Relaxed structures: TaNb2AsP2

In TaNb2AsP2, every P atom was replaced by Sb or Bi. Each began in the structure of TaNb2AsP2, and the atoms and the lattice relaxed within its symmetry.

TaNb2AsP2 (Imm2), relaxed in PBEsol (our DFT code):
{"group": "Imm2", "cell": {"a": 3.354, "b": 3.354, "c": 34.229}, "sites": [["As", "2a", 0, 0, 0.9742], ["As", "2b", 0, 0.5, 0.8874], ["Nb", "2a", 0, 0, 0.1665], ["Nb", "2a", 0, 0, 0.5039], ["Nb", "2b", 0, 0.5, 0.4166], ["Nb", "2b", 0, 0.5, 0.7481], ["P", "2a", 0, 0, 0.3033], ["P", "2a", 0, 0, 0.64], ["P", "2b", 0, 0.5, 0.2215], ["P", "2b", 0, 0.5, 0.5585], ["Ta", "2a", 0, 0, 0.8295], ["Ta", "2b", 0, 0.5, 0.0851]]}

TaNb2AsP2 (Imm2), relaxed in SG4 (VASP):
{"group": "Imm2", "cell": {"a": 3.351, "b": 3.352, "c": 34.131}, "sites": [["As", "2a", 0, 0, 0.8874], ["As", "2b", 0, 0.5, 0.9743], ["Nb", "2a", 0, 0, 0.4166], ["Nb", "2a", 0, 0, 0.748], ["Nb", "2b", 0, 0.5, 0.1665], ["Nb", "2b", 0, 0.5, 0.504], ["P", "2a", 0, 0, 0.2215], ["P", "2a", 0, 0, 0.5585], ["P", "2b", 0, 0.5, 0.3031], ["P", "2b", 0, 0.5, 0.6402], ["Ta", "2a", 0, 0, 0.0852], ["Ta", "2b", 0, 0.5, 0.8294]]}

TaNb2AsP2 (Imm2), relaxed in HSE06 (our DFT code):
{"group": "Imm2", "cell": {"a": 3.354, "b": 3.356, "c": 34.468}, "sites": [["As", "2a", 0, 0, 0.8874], ["As", "2b", 0, 0.5, 0.9741], ["Nb", "2a", 0, 0, 0.4166], ["Nb", "2a", 0, 0, 0.7482], ["Nb", "2b", 0, 0.5, 0.1666], ["Nb", "2b", 0, 0.5, 0.5037], ["P", "2a", 0, 0, 0.2214], ["P", "2a", 0, 0, 0.5583], ["P", "2b", 0, 0.5, 0.3032], ["P", "2b", 0, 0.5, 0.64], ["Ta", "2a", 0, 0, 0.0853], ["Ta", "2b", 0, 0.5, 0.8298]]}

TaNb2AsP2 (Imm2), relaxed in r2SCAN0 (our DFT code):
{"group": "Imm2", "cell": {"a": 3.349, "b": 3.35, "c": 34.461}, "sites": [["As", "2a", 0, 0, 0.9741], ["As", "2b", 0, 0.5, 0.8874], ["Nb", "2a", 0, 0, 0.1666], ["Nb", "2a", 0, 0, 0.5037], ["Nb", "2b", 0, 0.5, 0.4166], ["Nb", "2b", 0, 0.5, 0.7482], ["P", "2a", 0, 0, 0.3032], ["P", "2a", 0, 0, 0.6399], ["P", "2b", 0, 0.5, 0.2213], ["P", "2b", 0, 0.5, 0.5584], ["Ta", "2a", 0, 0, 0.8299], ["Ta", "2b", 0, 0.5, 0.0855]]}

TaNb2AsSb2 (Imm2), relaxed in PBEsol (our DFT code):
{"group": "Imm2", "cell": {"a": 3.588, "b": 3.593, "c": 36.448}, "sites": [["As", "2a", 0, 0, 0.0305], ["As", "2b", 0, 0.5, 0.6075], ["Nb", "2a", 0, 0, 0.5074], ["Nb", "2a", 0, 0, 0.8336], ["Nb", "2b", 0, 0.5, 0.0834], ["Nb", "2b", 0, 0.5, 0.7467], ["Sb", "2a", 0, 0, 0.3625], ["Sb", "2a", 0, 0, 0.6894], ["Sb", "2b", 0, 0.5, 0.2759], ["Sb", "2b", 0, 0.5, 0.9492], ["Ta", "2a", 0, 0, 0.1593], ["Ta", "2b", 0, 0.5, 0.4199]]}

TaNb2AsSb2 (Imm2), relaxed in SG4 (VASP):
{"group": "Imm2", "cell": {"a": 3.598, "b": 3.599, "c": 36.103}, "sites": [["As", "2a", 0, 0, 0.8925], ["As", "2b", 0, 0.5, 0.9697], ["Nb", "2a", 0, 0, 0.4165], ["Nb", "2a", 0, 0, 0.7526], ["Nb", "2b", 0, 0.5, 0.1664], ["Nb", "2b", 0, 0.5, 0.4928], ["Sb", "2a", 0, 0, 0.2241], ["Sb", "2a", 0, 0, 0.5511], ["Sb", "2b", 0, 0.5, 0.3104], ["Sb", "2b", 0, 0.5, 0.638], ["Ta", "2a", 0, 0, 0.0803], ["Ta", "2b", 0, 0.5, 0.8403]]}

TaNb2AsSb2 (Imm2), relaxed in HSE06 (our DFT code):
{"group": "Imm2", "cell": {"a": 3.597, "b": 3.598, "c": 36.523}, "sites": [["As", "2a", 0, 0, 0.8925], ["As", "2b", 0, 0.5, 0.9694], ["Nb", "2a", 0, 0, 0.4168], ["Nb", "2a", 0, 0, 0.7532], ["Nb", "2b", 0, 0.5, 0.1665], ["Nb", "2b", 0, 0.5, 0.4926], ["Sb", "2a", 0, 0, 0.2241], ["Sb", "2a", 0, 0, 0.5507], ["Sb", "2b", 0, 0.5, 0.3106], ["Sb", "2b", 0, 0.5, 0.6376], ["Ta", "2a", 0, 0, 0.08], ["Ta", "2b", 0, 0.5, 0.8408]]}

TaNb2AsSb2 (Imm2), relaxed in r2SCAN0 (our DFT code):
{"group": "Imm2", "cell": {"a": 3.588, "b": 3.589, "c": 36.533}, "sites": [["As", "2a", 0, 0, 0.9694], ["As", "2b", 0, 0.5, 0.8925], ["Nb", "2a", 0, 0, 0.1665], ["Nb", "2a", 0, 0, 0.4925], ["Nb", "2b", 0, 0.5, 0.4169], ["Nb", "2b", 0, 0.5, 0.7534], ["Sb", "2a", 0, 0, 0.3107], ["Sb", "2a", 0, 0, 0.6374], ["Sb", "2b", 0, 0.5, 0.2241], ["Sb", "2b", 0, 0.5, 0.5506], ["Ta", "2a", 0, 0, 0.841], ["Ta", "2b", 0, 0.5, 0.0798]]}

TaNb2AsBi2 (Imm2), relaxed in PBEsol (our DFT code):
{"group": "Imm2", "cell": {"a": 3.642, "b": 3.645, "c": 37.441}, "sites": [["As", "2a", 0, 0, 0.032], ["As", "2b", 0, 0.5, 0.6064], ["Bi", "2a", 0, 0, 0.3633], ["Bi", "2a", 0, 0, 0.6876], ["Bi", "2b", 0, 0.5, 0.2754], ["Bi", "2b", 0, 0.5, 0.9515], ["Nb", "2a", 0, 0, 0.5103], ["Nb", "2a", 0, 0, 0.8333], ["Nb", "2b", 0, 0.5, 0.0832], ["Nb", "2b", 0, 0.5, 0.7453], ["Ta", "2a", 0, 0, 0.1559], ["Ta", "2b", 0, 0.5, 0.4211]]}

TaNb2AsBi2 (Imm2), relaxed in SG4 (VASP):
{"group": "Imm2", "cell": {"a": 3.641, "b": 3.644, "c": 37.311}, "sites": [["As", "2a", 0, 0, 0.032], ["As", "2b", 0, 0.5, 0.6063], ["Bi", "2a", 0, 0, 0.3632], ["Bi", "2a", 0, 0, 0.6876], ["Bi", "2b", 0, 0.5, 0.2754], ["Bi", "2b", 0, 0.5, 0.9515], ["Nb", "2a", 0, 0, 0.5103], ["Nb", "2a", 0, 0, 0.8333], ["Nb", "2b", 0, 0.5, 0.0832], ["Nb", "2b", 0, 0.5, 0.7453], ["Ta", "2a", 0, 0, 0.156], ["Ta", "2b", 0, 0.5, 0.4211]]}

TaNb2AsBi2 (Imm2), relaxed in HSE06 (our DFT code):
{"group": "Imm2", "cell": {"a": 3.649, "b": 3.653, "c": 37.45}, "sites": [["As", "2a", 0, 0, 0.6065], ["As", "2b", 0, 0.5, 0.032], ["Bi", "2a", 0, 0, 0.2754], ["Bi", "2a", 0, 0, 0.9513], ["Bi", "2b", 0, 0.5, 0.3632], ["Bi", "2b", 0, 0.5, 0.6878], ["Nb", "2a", 0, 0, 0.0831], ["Nb", "2a", 0, 0, 0.7454], ["Nb", "2b", 0, 0.5, 0.51], ["Nb", "2b", 0, 0.5, 0.8333], ["Ta", "2a", 0, 0, 0.4211], ["Ta", "2b", 0, 0.5, 0.1561]]}

TaNb2AsBi2 (Imm2), relaxed in r2SCAN0 (our DFT code):
{"group": "Imm2", "cell": {"a": 3.64, "b": 3.644, "c": 37.399}, "sites": [["As", "2a", 0, 0, 0.6066], ["As", "2b", 0, 0.5, 0.032], ["Bi", "2a", 0, 0, 0.2754], ["Bi", "2a", 0, 0, 0.9512], ["Bi", "2b", 0, 0.5, 0.3633], ["Bi", "2b", 0, 0.5, 0.6877], ["Nb", "2a", 0, 0, 0.083], ["Nb", "2a", 0, 0, 0.7454], ["Nb", "2b", 0, 0.5, 0.5099], ["Nb", "2b", 0, 0.5, 0.8334], ["Ta", "2a", 0, 0, 0.4211], ["Ta", "2b", 0, 0.5, 0.1561]]}
